Relaxed structures: Cs4SSe

In Cs4SSe, one S atom in 4 was replaced by O, P or I. All runs used one cell of 24 atoms, in which the atoms and the lattice relaxed.

Cs4SSe (R-3m), relaxed in PBEsol+D3(BJ) (our DFT code):
{"group": "R-3m", "cell": {"a": 5.643, "c": 27.7}, "sites": [["Cs", "6c", 0, 0, 0.1272], ["Cs", "6c", 0, 0, 0.3776], ["S", "3b", 0, 0, 0.5], ["Se", "3a", 0, 0, 0]]}

Cs4SSe (R-3m), relaxed in r2SCAN+D3(BJ) (our DFT code):
{"group": "R-3m", "cell": {"a": 5.823, "c": 28.565}, "sites": [["Cs", "6c", 0, 0, 0.1272], ["Cs", "6c", 0, 0, 0.3775], ["S", "3b", 0, 0, 0.5], ["Se", "3a", 0, 0, 0]]}

Cs4SSe (R-3m), relaxed in HISS (our DFT code):
{"group": "R-3m", "cell": {"a": 5.84, "c": 28.624}, "sites": [["Cs", "6c", 0, 0, 0.1273], ["Cs", "6c", 0, 0, 0.3775], ["S", "3b", 0, 0, 0.5], ["Se", "3a", 0, 0, 0]]}

Cs4SSe (R-3m), relaxed in HSE06 (VASP):
{"group": "R-3m", "cell": {"a": 5.868, "c": 28.742}, "sites": [["Cs", "6c", 0, 0, 0.1272], ["Cs", "6c", 0, 0, 0.3773], ["S", "3b", 0, 0, 0.5], ["Se", "3a", 0, 0, 0]]}

O substituting for S in Cs4SSe (R-3m), 1 in 4, relaxed in r2SCAN (our DFT code):
24
Lattice="5.8335 10.2106 0.0278 5.8335 -10.2106 -0.0278 0 -6.8332 -9.3354" pbc="T T T"
Se 5.831 -6.86 -9.291
Cs 2.942 -8.617 -8.156
Cs 8.719 -8.617 -8.156
Cs 5.831 -13.573 -8.123
Cs 5.831 -3.416 -7.825
Cs 5.831 3.347 -5.785
Cs 5.831 -6.872 -5.742
Cs 3.162 -1.791 -5.622
Cs 8.5 -1.791 -5.622
S 2.948 -8.502 -4.691
S 8.713 -8.502 -4.691
O 5.831 -2.829 -4.702
S 5.831 6.704 -4.604
Cs 5.831 -10.314 -3.66
Cs 2.868 -5.155 -3.607
Cs 8.794 -5.155 -3.607
Cs 5.831 -0.027 -3.618
Cs 5.831 -3.335 -1.681
Cs 2.929 1.683 -1.18
Cs 8.732 1.683 -1.18
Cs 5.831 6.799 -1.146
Se 5.831 -10.219 -0.046
Se 2.924 5.077 -0.014
Se 8.738 5.077 -0.014

O substituting for S in Cs4SSe (R-3m), 1 in 4, relaxed in PBEsol (GPAW):
24
Lattice="5.736 10.0379 0.0259 5.736 -10.0379 -0.0259 0 -6.7163 -9.1875" pbc="T T T"
Se 5.733 -6.744 -9.146
Cs 5.733 -13.339 -7.99
Cs 2.891 -8.467 -8.026
Cs 8.575 -8.467 -8.026
Cs 5.733 -3.356 -7.711
Cs 5.733 -6.758 -5.653
Cs 5.733 3.291 -5.695
Cs 3.102 -1.758 -5.537
Cs 8.364 -1.758 -5.537
S 2.897 -8.362 -4.616
S 8.569 -8.362 -4.616
O 5.733 -2.787 -4.631
S 5.733 6.593 -4.532
Cs 5.733 -10.138 -3.598
Cs 5.733 -0.025 -3.56
Cs 2.816 -5.07 -3.548
Cs 8.65 -5.07 -3.548
Cs 5.733 -3.28 -1.642
Cs 2.879 1.655 -1.163
Cs 8.587 1.655 -1.163
Cs 5.733 6.687 -1.129
Se 5.733 -10.044 -0.042
Se 2.875 4.993 -0.013
Se 8.592 4.993 -0.013

O substituting for S in Cs4SSe (R-3m), 1 in 4, relaxed in PBEsol+D3(BJ) (our DFT code):
24
Lattice="5.5823 9.6978 0.0082 5.5823 -9.6978 -0.0082 0 -6.4729 -9.0527" pbc="T T T"
Se 5.58 -6.487 -9.038
Cs 5.58 -12.911 -7.864
Cs 2.802 -8.119 -7.874
Cs 8.358 -8.119 -7.874
Cs 5.58 -3.242 -7.598
Cs 5.58 -6.375 -5.55
Cs 5.58 3.215 -5.572
Cs 2.935 -1.694 -5.524
Cs 8.224 -1.694 -5.524
S 2.801 -8.081 -4.536
S 8.359 -8.081 -4.536
O 5.58 -3.076 -4.54
S 5.58 6.439 -4.51
Cs 5.58 -9.725 -3.499
Cs 2.88 -4.799 -3.517
Cs 8.279 -4.799 -3.517
Cs 5.58 -0.136 -3.518
Cs 5.58 -3.223 -1.48
Cs 2.812 1.618 -1.187
Cs 8.347 1.618 -1.187
Cs 5.58 6.449 -1.174
Se 5.58 -9.695 -0.012
Se 2.79 4.84 -0.008
Se 8.369 4.84 -0.008

O substituting for S in Cs4SSe (R-3m), 1 in 4, relaxed in r2SCAN+D3(BJ) (our DFT code):
24
Lattice="5.7767 10.0926 0.0244 5.7767 -10.0926 -0.0244 0 -6.7513 -9.2835" pbc="T T T"
Se 5.774 -6.777 -9.246
Cs 5.774 -13.431 -8.078
Cs 2.907 -8.499 -8.102
Cs 8.641 -8.499 -8.102
Cs 5.774 -3.382 -7.778
Cs 5.774 -6.737 -5.702
Cs 5.774 3.318 -5.732
Cs 3.098 -1.771 -5.615
Cs 8.45 -1.771 -5.615
S 2.915 -8.405 -4.662
S 8.633 -8.405 -4.662
O 5.774 -2.924 -4.674
S 5.774 6.65 -4.59
Cs 5.774 -10.172 -3.626
Cs 2.893 -5.058 -3.599
Cs 8.655 -5.058 -3.599
Cs 5.774 -0.071 -3.602
Cs 5.774 -3.319 -1.618
Cs 2.906 1.671 -1.186
Cs 8.642 1.671 -1.186
Cs 5.774 6.717 -1.155
Se 5.774 -10.096 -0.037
Se 2.89 5.024 -0.012
Se 8.658 5.024 -0.012

O substituting for S in Cs4SSe (R-3m), 1 in 4, relaxed in HISS (our DFT code):
24
Lattice="5.8134 10.1881 0.028 5.8134 -10.1881 -0.028 0 -6.8185 -9.2672" pbc="T T T"
Se 5.811 -6.842 -9.224
Cs 5.811 -13.518 -8.057
Cs 2.942 -8.61 -8.103
Cs 8.679 -8.61 -8.103
Cs 5.811 -3.399 -7.744
Cs 5.811 3.338 -5.764
Cs 5.811 -6.903 -5.708
Cs 3.179 -1.785 -5.561
Cs 8.443 -1.785 -5.561
S 2.94 -8.48 -4.656
S 8.681 -8.48 -4.656
O 5.811 -2.757 -4.676
S 5.811 6.678 -4.564
Cs 5.811 -10.307 -3.635
Cs 2.816 -5.172 -3.571
Cs 8.805 -5.172 -3.571
Cs 5.811 0.012 -3.594
Cs 5.811 -3.306 -1.736
Cs 2.912 1.677 -1.16
Cs 8.709 1.677 -1.16
Cs 5.811 6.782 -1.129
Se 11.624 -0.016 -0.021
Se 2.918 5.064 -0.014
Se 8.703 5.064 -0.014

O substituting for S in Cs4SSe (R-3m), 1 in 4, relaxed in HSE06 (VASP):
24
Lattice="5.8372 10.2452 0.0338 5.8372 -10.2452 -0.0338 0 -6.8619 -9.3211" pbc="T T T"
Se 5.834 -6.882 -9.274
Cs 5.834 -13.594 -8.104
Cs 2.958 -8.667 -8.15
Cs 8.711 -8.667 -8.15
Cs 5.834 -3.429 -7.84
Cs 5.834 3.354 -5.803
Cs 5.834 -6.937 -5.744
Cs 3.194 -1.799 -5.599
Cs 8.475 -1.799 -5.599
S 2.955 -8.529 -4.687
S 8.714 -8.529 -4.687
O 5.834 -2.767 -4.687
S 5.834 6.709 -4.585
Cs 5.834 -10.369 -3.661
Cs 2.823 -5.207 -3.587
Cs 8.846 -5.207 -3.587
Cs 5.834 0.019 -3.6
Cs 5.834 -3.326 -1.716
Cs 2.917 1.684 -1.166
Cs 8.752 1.684 -1.166
Cs 5.834 6.824 -1.133
Se 11.672 -0.019 -0.022
Se 2.932 5.09 -0.013
Se 8.737 5.09 -0.013

P substituting for S in Cs4SSe (R-3m), 1 in 4, spin-polarized, relaxed in r2SCAN (our DFT code):
{"group": "R-3m", "cell": {"a": 11.835, "c": 28.705}, "sites": [["Cs", "6c", 0, 0, 0.1263], ["Cs", "6c", 0, 0, 0.3783], ["Cs", "18h", 0.0002, 0.5001, 0.6231], ["Cs", "18h", 0.0103, 0.5052, 0.8727], ["P", "3b", 0, 0, 0.5], ["S", "9d", 0, 0.5, 0.5], ["Se", "3a", 0, 0, 0], ["Se", "9e", 0, 0.5, 0]]}

P substituting for S in Cs4SSe (R-3m), 1 in 4, spin-polarized, relaxed in PBEsol (GPAW):
{"group": "R-3m", "cell": {"a": 11.626, "c": 28.215}, "sites": [["Cs", "6c", 0, 0, 0.1264], ["Cs", "6c", 0, 0, 0.3789], ["Cs", "18h", 0, 0.5, 0.3769], ["Cs", "18h", 0.0098, 0.5049, 0.8726], ["P", "3b", 0, 0, 0.5], ["S", "9d", 0, 0.5, 0.5], ["Se", "3a", 0, 0, 0], ["Se", "9e", 0, 0.5, 0]]}

P substituting for S in Cs4SSe (R-3m), 1 in 4, spin-polarized, relaxed in PBEsol+D3(BJ) (our DFT code):
{"group": "R-3m", "cell": {"a": 11.366, "c": 27.619}, "sites": [["Cs", "6c", 0, 0, 0.1266], ["Cs", "6c", 0, 0, 0.3793], ["Cs", "18h", 0, 0.5, 0.377], ["Cs", "18h", 0.0094, 0.5047, 0.8726], ["P", "3b", 0, 0, 0.5], ["S", "9d", 0, 0.5, 0.5], ["Se", "3a", 0, 0, 0], ["Se", "9e", 0, 0.5, 0]]}

P substituting for S in Cs4SSe (R-3m), 1 in 4, spin-polarized, relaxed in r2SCAN+D3(BJ) (our DFT code):
{"group": "R-3m", "cell": {"a": 11.742, "c": 28.493}, "sites": [["Cs", "6c", 0, 0, 0.1264], ["Cs", "6c", 0, 0, 0.3784], ["Cs", "18h", 0.0002, 0.5001, 0.6231], ["Cs", "18h", 0.0102, 0.5051, 0.8727], ["P", "3b", 0, 0, 0.5], ["S", "9d", 0, 0.5, 0.5], ["Se", "3a", 0, 0, 0], ["Se", "9e", 0, 0.5, 0]]}

P substituting for S in Cs4SSe (R-3m), 1 in 4, spin-polarized, relaxed in HISS (our DFT code):
{"group": "R-3m", "cell": {"a": 11.778, "c": 28.568}, "sites": [["Cs", "6c", 0, 0, 0.1263], ["Cs", "6c", 0, 0, 0.3781], ["Cs", "18h", 0.0001, 0.5001, 0.623], ["Cs", "18h", 0.0104, 0.5052, 0.8726], ["P", "3b", 0, 0, 0.5], ["S", "9d", 0, 0.5, 0.5], ["Se", "3a", 0, 0, 0], ["Se", "9e", 0, 0.5, 0]]}

P substituting for S in Cs4SSe (R-3m), 1 in 4, spin-polarized, relaxed in HSE06 (VASP):
{"group": "R-3m", "cell": {"a": 11.835, "c": 28.667}, "sites": [["Cs", "6c", 0, 0, 0.1262], ["Cs", "6c", 0, 0, 0.3779], ["Cs", "18h", 0.0001, 0.5, 0.6231], ["Cs", "18h", 0.0098, 0.5049, 0.8726], ["P", "3b", 0, 0, 0.5], ["S", "9d", 0, 0.5, 0.5], ["Se", "3a", 0, 0, 0], ["Se", "9e", 0, 0.5, 0]]}

I substituting for S in Cs4SSe (R-3m), 1 in 4, spin-polarized, relaxed in r2SCAN (our DFT code):
{"group": "R-3m", "cell": {"a": 11.958, "c": 29.177}, "sites": [["Cs", "6c", 0, 0, 0.1252], ["Cs", "6c", 0, 0, 0.3659], ["Cs", "18h", 0.0024, 0.5012, 0.6232], ["Cs", "18h", 0.0307, 0.5153, 0.8761], ["I", "3b", 0, 0, 0.5], ["S", "9d", 0, 0.5, 0.5], ["Se", "3a", 0, 0, 0], ["Se", "9e", 0, 0.5, 0]]}

I substituting for S in Cs4SSe (R-3m), 1 in 4, spin-polarized, relaxed in PBEsol (GPAW):
{"group": "R-3m", "cell": {"a": 11.755, "c": 28.679}, "sites": [["Cs", "6c", 0, 0, 0.1251], ["Cs", "6c", 0, 0, 0.3662], ["Cs", "18h", 0.0025, 0.5012, 0.6232], ["Cs", "18h", 0.0302, 0.5151, 0.876], ["I", "3b", 0, 0, 0.5], ["S", "9d", 0, 0.5, 0.5], ["Se", "3a", 0, 0, 0], ["Se", "9e", 0, 0.5, 0]]}

I substituting for S in Cs4SSe (R-3m), 1 in 4, spin-polarized, relaxed in PBEsol+D3(BJ) (our DFT code):
{"group": "R-3m", "cell": {"a": 11.482, "c": 28.023}, "sites": [["Cs", "6c", 0, 0, 0.1255], ["Cs", "6c", 0, 0, 0.3667], ["Cs", "18h", 0.0021, 0.501, 0.6231], ["Cs", "18h", 0.0285, 0.5142, 0.8758], ["I", "3b", 0, 0, 0.5], ["S", "9d", 0, 0.5, 0.5], ["Se", "3a", 0, 0, 0], ["Se", "9e", 0, 0.5, 0]]}

I substituting for S in Cs4SSe (R-3m), 1 in 4, spin-polarized, relaxed in r2SCAN+D3(BJ) (our DFT code):
{"group": "R-3m", "cell": {"a": 11.862, "c": 28.945}, "sites": [["Cs", "6c", 0, 0, 0.1252], ["Cs", "6c", 0, 0, 0.3662], ["Cs", "18h", 0.0022, 0.5011, 0.6232], ["Cs", "18h", 0.0299, 0.5149, 0.876], ["I", "3b", 0, 0, 0.5], ["S", "9d", 0, 0.5, 0.5], ["Se", "3a", 0, 0, 0], ["Se", "9e", 0, 0.5, 0]]}

I substituting for S in Cs4SSe (R-3m), 1 in 4, spin-polarized, relaxed in HSE06 (VASP):
{"group": "R-3m", "cell": {"a": 11.965, "c": 29.181}, "sites": [["Cs", "6c", 0, 0, 0.1248], ["Cs", "6c", 0, 0, 0.3659], ["Cs", "18h", 0.0028, 0.5014, 0.6233], ["Cs", "18h", 0.0305, 0.5153, 0.8761], ["I", "3b", 0, 0, 0.5], ["S", "9d", 0, 0.5, 0.5], ["Se", "3a", 0, 0, 0], ["Se", "9e", 0, 0.5, 0]]}
